Relaxed structures: Ag2In6Sn

One point defect at a time was put into Ag2In6Sn: Sn-on-In antisite (site 6 of 6); C interstitial. The perfect cell has 27 atoms. Its lattice was held, and the atoms relaxed.

Ag2In6Sn (Cm), relaxed in r2SCAN:
{"group": "Cm", "cell": {"a": 16.511, "b": 3.191, "c": 9.258, "beta": 117.66}, "sites": [["Ag", "2a", 0.021, 0, 0.0296], ["Ag", "2a", 0.0343, 0.5, 0.3048], ["In", "2a", 0.0983, 0, 0.6198], ["In", "2a", 0.1989, 0, 0.3224], ["In", "2a", 0.2777, 0.5, 0.6666], ["In", "2a", 0.3568, 0, 0.0095], ["In", "2a", 0.3817, 0.5, 0.3477], ["In", "2a", 0.457, 0, 0.7145], ["Sn", "2a", 0.1743, 0.5, 0.9851]]}

Ag2In6Sn (Cm), relaxed in PBEsol:
{"group": "Cm", "cell": {"a": 16.262, "b": 3.176, "c": 9.061, "beta": 116.47}, "sites": [["Ag", "2a", 0.0231, 0, 0.0298], ["Ag", "2a", 0.0321, 0.5, 0.3053], ["In", "2a", 0.0981, 0, 0.6184], ["In", "2a", 0.1961, 0, 0.3222], ["In", "2a", 0.2772, 0.5, 0.6655], ["In", "2a", 0.3597, 0, 0.0092], ["In", "2a", 0.3799, 0.5, 0.3487], ["In", "2a", 0.4571, 0, 0.7163], ["Sn", "2a", 0.1766, 0.5, 0.9845]]}

Ag2In6Sn (Cm), relaxed in r2SCAN+SOC:
{"group": "Cm", "cell": {"a": 16.505, "b": 3.189, "c": 9.252, "beta": 117.65}, "sites": [["Ag", "2a", 0.0213, 0, 0.0298], ["Ag", "2a", 0.0342, 0.5, 0.3048], ["In", "2a", 0.0981, 0, 0.6196], ["In", "2a", 0.199, 0, 0.3227], ["In", "2a", 0.2775, 0.5, 0.6666], ["In", "2a", 0.357, 0, 0.0094], ["In", "2a", 0.3816, 0.5, 0.3475], ["In", "2a", 0.4569, 0, 0.7144], ["Sn", "2a", 0.1744, 0.5, 0.9851]]}

A neutral Sn-on-In antisite (site 6 of 6) in Ag2In6Sn (Cm), 27-atom cell, relaxed in r2SCAN:
27
Lattice="-3.9982 0 8.3506 -8.2502 -4.787 0.2988 8.2502 -4.787 -0.2988" pbc="T T T"
Sn 5.323 -6.396 -0.09
Sn 5.323 -3.178 -0.09
Sn -2.938 -4.787 0.238
In -0.431 -7.967 2.36
In -0.435 -4.787 2.357
In -0.431 -1.607 2.36
In 2.347 -6.379 2.654
In 2.347 -3.195 2.654
In -5.922 -4.787 2.918
In 5.132 -4.787 2.929
In -3.162 -6.375 3.244
In -3.162 -3.199 3.244
In -0.682 -6.392 5.368
In -0.682 -3.182 5.368
Sn 2.203 -4.787 5.533
In -8.894 -4.787 5.669
Ag -3.364 -7.995 5.832
In -5.989 -6.367 5.771
Ag -3.334 -4.787 5.836
In -5.989 -3.207 5.771
Ag -3.364 -1.579 5.832
Ag 4.057 -4.787 7.841
Ag -4.219 -6.377 8.121
Ag -4.219 -3.197 8.121
In -1.58 -7.972 8.167
In -1.578 -4.787 8.188
In -1.58 -1.603 8.167

A neutral Sn-on-In antisite (site 6 of 6) in Ag2In6Sn (Cm), 27-atom cell, relaxed in PBEsol:
27
Lattice="-3.841 0 8.207 -8.1286 -4.7645 0.1966 8.1286 -4.7645 -0.1966" pbc="T T T"
Sn 5.197 -6.361 -0.012
Sn 5.197 -3.168 -0.012
Sn -2.938 -4.765 0.214
In -0.391 -7.935 2.305
In -0.383 -4.765 2.316
In -0.391 -1.594 2.305
In 2.351 -6.355 2.649
In 2.351 -3.174 2.649
In -5.791 -4.765 2.839
In 5.088 -4.765 2.98
In -3.065 -6.347 3.178
In -3.065 -3.182 3.178
In -0.566 -6.36 5.296
In -0.566 -3.169 5.296
In -8.672 -4.765 5.494
Sn 2.319 -4.765 5.468
In -5.793 -6.342 5.634
In -5.793 -3.187 5.634
Ag -3.202 -7.943 5.721
Ag -3.191 -4.765 5.718
Ag -3.202 -1.587 5.721
Ag 4.042 -4.765 7.789
Ag -4.105 -6.345 7.975
Ag -4.105 -3.184 7.975
In -1.52 -7.939 8.067
In -1.514 -4.765 8.07
In -1.52 -1.59 8.067

A neutral Sn-on-In antisite (site 6 of 6) in Ag2In6Sn (Cm), 27-atom cell, relaxed in r2SCAN+SOC:
27
Lattice="-3.9952 0 8.3446 -8.2473 -4.7835 0.2971 8.2473 -4.7835 -0.2971" pbc="T T T"
Sn 5.318 -6.392 -0.087
Sn 5.318 -3.175 -0.087
Sn -2.94 -4.783 0.237
In -0.431 -7.961 2.358
In -0.433 -4.783 2.354
In -0.431 -1.606 2.358
In 2.347 -6.375 2.653
In 2.347 -3.192 2.653
In -5.92 -4.783 2.914
In 5.133 -4.783 2.931
In -3.16 -6.37 3.243
In -3.16 -3.197 3.243
In -0.679 -6.387 5.363
In -0.679 -3.18 5.363
Sn 2.205 -4.783 5.528
In -8.888 -4.783 5.665
Ag -3.359 -7.99 5.828
In -5.982 -6.362 5.764
Ag -3.329 -4.783 5.833
In -5.982 -3.205 5.764
Ag -3.359 -1.577 5.828
Ag 4.054 -4.783 7.837
Ag -4.218 -6.374 8.114
Ag -4.218 -3.193 8.114
In -1.582 -7.965 8.162
In -1.579 -4.783 8.184
In -1.582 -1.602 8.162

A neutral C interstitial in Ag2In6Sn (Cm), 27-atom cell, relaxed in r2SCAN:
28
Lattice="-3.9982 0 8.3506 -8.2502 -4.787 0.2988 8.2502 -4.787 -0.2988" pbc="T T T"
In 2.505 -7.978 0.062
Ag 0.109 -3.191 0.055
Sn -2.723 -4.738 0.192
Sn -2.723 -1.645 0.192
In -0.901 -7.978 2.273
In -0.593 -4.845 2.517
In 2.202 -3.191 2.468
In -0.593 -1.538 2.517
In 2.052 -6.403 2.801
In -6.198 -4.767 3.1
In 4.848 -4.785 3.201
In -3.369 -3.191 3.151
In -3.402 -6.384 3.5
In -0.816 -3.191 5.168
In -0.666 -6.445 5.422
In 2.55 -4.906 5.548
In -8.917 -4.725 5.721
In -5.7 -6.263 5.847
In -5.899 -3.191 5.904
Ag -3.226 -4.672 5.993
C 1.231 -3.191 5.96
Ag -3.226 -1.711 5.993
Ag -3.228 -7.978 6.077
In -1.4 -4.933 8.234
Sn 1.111 -3.191 8.158
Ag -4.053 -6.324 8.309
Ag -4.053 -0.059 8.309
In -9.65 -6.237 8.533

A neutral C interstitial in Ag2In6Sn (Cm), 27-atom cell, relaxed in PBEsol:
28
Lattice="-3.841 0 8.207 -8.1286 -4.7645 0.1966 8.1286 -4.7645 -0.1966" pbc="T T T"
In 2.395 -7.941 0.043
Sn 5.307 -6.364 0.027
In 2.402 -4.814 -0.045
Sn 5.125 -3.176 -0.05
In 2.402 -1.538 -0.045
Sn -2.822 -4.754 0.223
In -0.577 -7.941 2.386
In -0.455 -4.768 2.404
In -0.455 -1.585 2.404
In 2.311 -3.176 2.625
In 2.17 -6.357 2.787
In -5.959 -4.761 2.983
In 4.978 -4.769 3.13
In -3.246 -3.176 3.128
In -3.151 -6.348 3.326
In -0.781 -3.176 5.111
In -0.541 -6.379 5.407
In 2.552 -4.87 5.487
In -8.669 -4.738 5.604
In -5.576 -6.247 5.684
Ag -3.129 -4.716 5.847
In -5.764 -3.176 5.772
Ag -3.129 -1.636 5.847
Ag -3.095 -7.941 5.895
C 1.228 -3.176 5.941
Ag 4.101 -4.76 7.933
Ag -4.027 -6.358 8.129
Ag -3.975 -3.176 8.127

A neutral C interstitial in Ag2In6Sn (Cm), 27-atom cell, relaxed in r2SCAN+SOC:
28
Lattice="-3.9952 0 8.3446 -8.2473 -4.7835 0.2971 8.2473 -4.7835 -0.2971" pbc="T T T"
In 2.505 -7.972 0.07
Ag 0.116 -3.189 0.06
Sn -2.723 -4.734 0.192
Sn -2.723 -1.644 0.192
In -0.918 -7.972 2.257
In -0.591 -4.843 2.514
In 2.206 -3.189 2.463
In -0.591 -1.534 2.514
In 2.05 -6.399 2.805
In -6.197 -4.763 3.102
In -3.364 -3.189 3.149
In 4.845 -4.783 3.206
In -3.402 -6.378 3.503
In -0.812 -3.189 5.159
In -0.667 -6.441 5.412
In 2.555 -4.903 5.548
In -8.915 -4.72 5.709
In -5.692 -6.259 5.845
In -5.897 -3.189 5.903
Ag -3.223 -4.665 5.989
C 1.234 -3.189 5.951
Ag -3.223 -1.713 5.989
Ag -3.222 -7.972 6.078
Sn 1.097 -3.189 8.149
In -1.397 -4.934 8.226
Ag -4.045 -6.315 8.304
Ag -4.045 -0.063 8.304
In -9.645 -6.227 8.523
